LaSc2Rh9 (C2/m)

The starting structure is a calculated one from the Alexandria database (agm005943244).

We optimised the atoms and lattice with plane-wave PBEsol in our DFT code, keeping the symmetry. We then ran the hybrid HSE06 (our DFT code) on the result. For comparison we relaxed it with the machine-learned potential PET-OMAD-S.

Computing times, on virtual CPUs of a shared AMD EPYC server
Method | k-points | One run
PBEsol (our DFT code) | 7×7×4 | 66 s on 1 CPU
r2SCAN (VASP) | 7×7×4 | not given
TM (VASP) | 7×7×4 | not given
HSE06 (our DFT code) | 7×7×4 | 65 s on 8 CPUs
PET-OMAD-S | n/a | under 1 s on 1 CPU
One run is the wall time to compute the 12-atom cell from scratch, at fixed geometry with those k-points, plus any analysis of its bands, orbitals and charges, which differs between methods.

The relaxed crystal lies within 0.1 Å of the higher symmetry R-3m. In a test of crystals so near a higher symmetry, about one in twenty had stopped over 1 meV per atom short of its minimum. HSE06 tends to make a metal's bands too wide and its moments too large, so a GGA is often nearer to measurement. The density of states is a broadened average over interpolated bands, and can be 20% or more from the value at the Fermi level itself.

data_LaSc2Rh9
_symmetry_space_group_name_H-M 'C2/m'
_symmetry_Int_Tables_number 12
_cell_length_a 8.927
_cell_length_b 5.163
_cell_length_c 9.035
_cell_angle_alpha 90
_cell_angle_beta 109.56
_cell_angle_gamma 90
loop_
_atom_site_label
_atom_site_fract_x
_atom_site_fract_y
_atom_site_fract_z
Sc1 0.1413 0 0.4224
Rh1 0 0.5 0.5
Rh2 0.3372 0 0.0013
Rh3 0.5899 0 0.2589
Rh4 0.3359 0.252 0.2549
La1 0 0 0

At 0 K, PBEsol finds it unstable against strain.

Property | Method and value
Formation energy (eV/atom) | PBEsol gives −0.494, PET-OMAD-S gives −0.444
Volume per atom (Å³) | PBEsol gives 16.35, PET-OMAD-S gives 16.40
Density of states within 0.4 eV of E_F (states/eV per atom) | PBEsol gives 1.03, HSE06 gives 0.66
Highest phonon at Γ (cm⁻¹) | PBEsol gives 310, PET-OMAD-S gives 312

It has no band gap in PBEsol, and the states at the Fermi level are mainly Rh d. It has none in HSE06 either.